Relaxed structures: W3Ge2Si4

Films of W3Ge2Si4 with (100) faces were cut to different thicknesses. Each has the bulk's composition, and bare surfaces. Indices refer to the conventional cell of the ordered crystal (Fmm2). On the tetragonal axes of the simpler crystal in which Si and Ge aren't told apart, (100) is of the type {110}. The in-plane lattice was held at the bulk's, and all atoms relaxed.

The (100) surface of W3Ge2Si4 (Fmm2), 4.6 Å film, relaxed in PBEsol (GPAW):
18
Lattice="7.9426 0.0015 0 -3.9676 6.8806 0 0 0 15.2908" pbc="T T F"
Ge 4.544 3.366 6.097
Ge 0.645 5.618 6.097
Si 6.123 1.187 6.328
Si -2.032 5.896 6.328
W 3.325 5.757 6.487
Si 0.705 1.22 6.606
Si 1.943 3.364 6.59
W 3.342 1.111 6.901
W -0.707 3.45 6.901
W 5.248 0.01 8.39
W -2.614 4.551 8.39
Si 2.692 4.661 8.685
Si 3.93 6.805 8.701
W 1.337 2.316 8.804
Si 3.923 2.457 8.963
Si 0.168 4.626 8.963
Ge 6.6 2.178 9.194
Ge -1.411 6.806 9.194

The (100) surface of W3Ge2Si4 (Fmm2), 6.9 Å film, relaxed in PBEsol (GPAW):
27
Lattice="7.9426 0.0015 0 -3.9676 6.8806 0 0 0 17.5816" pbc="T T F"
Ge 4.663 3.493 6.275
Ge 0.695 5.785 6.275
Si 5.967 1.108 6.491
Si 0.684 1.185 6.481
Si 1.96 3.393 6.506
Si -2.022 5.722 6.491
W 3.291 1.171 6.66
W -0.63 3.436 6.66
W 3.324 5.755 6.673
W 1.32 2.286 8.791
Si 3.936 2.304 8.791
Ge 6.584 2.283 8.791
Si 0.029 4.561 8.791
Si 2.652 4.592 8.791
W 5.263 4.563 8.791
Ge -1.312 6.844 8.791
W 1.322 6.839 8.791
Si 3.963 6.862 8.791
W 3.291 1.171 10.922
W -0.63 3.436 10.922
W 3.324 5.755 10.909
Si 5.967 1.108 11.091
Si 0.684 1.185 11.101
Si 1.96 3.393 11.075
Si -2.022 5.722 11.091
Ge 4.663 3.493 11.306
Ge 0.695 5.785 11.306

The (100) surface of W3Ge2Si4 (Fmm2), 9.2 Å film, relaxed in PBEsol (GPAW):
36
Lattice="7.9426 0.0015 0 -3.9676 6.8806 0 0 0 19.8724" pbc="T T F"
Ge 4.658 3.507 6.281
Ge 0.71 5.788 6.281
Si 5.961 1.109 6.47
Si 0.687 1.19 6.503
Si 1.944 3.366 6.502
Si -2.018 5.718 6.47
W 3.293 1.164 6.629
W -0.638 3.434 6.629
W 3.33 5.766 6.657
W 1.33 2.302 8.842
Si 3.937 2.296 8.755
Ge 6.597 2.29 8.784
Si 0.021 4.558 8.755
Si 2.651 4.591 8.766
W 5.277 4.59 8.798
Ge -1.313 6.859 8.784
W 1.339 6.865 8.798
Si 3.968 6.871 8.795
W 3.317 5.743 11.031
Si 0.664 1.15 11.106
W 3.29 1.149 11.075
Si 5.976 1.118 11.118
W -0.648 3.424 11.075
Si 1.981 3.43 11.077
Ge 4.642 3.419 11.089
Si -2.018 5.735 11.118
Ge 0.642 5.73 11.089
W 1.343 2.325 13.215
W 5.281 4.605 13.244
W 1.35 6.875 13.244
Si 3.937 2.278 13.402
Si 0.006 4.548 13.402
Si 2.675 4.631 13.37
Si 3.931 6.807 13.37
Ge 2.671 0.066 13.591
Ge -1.277 2.347 13.591
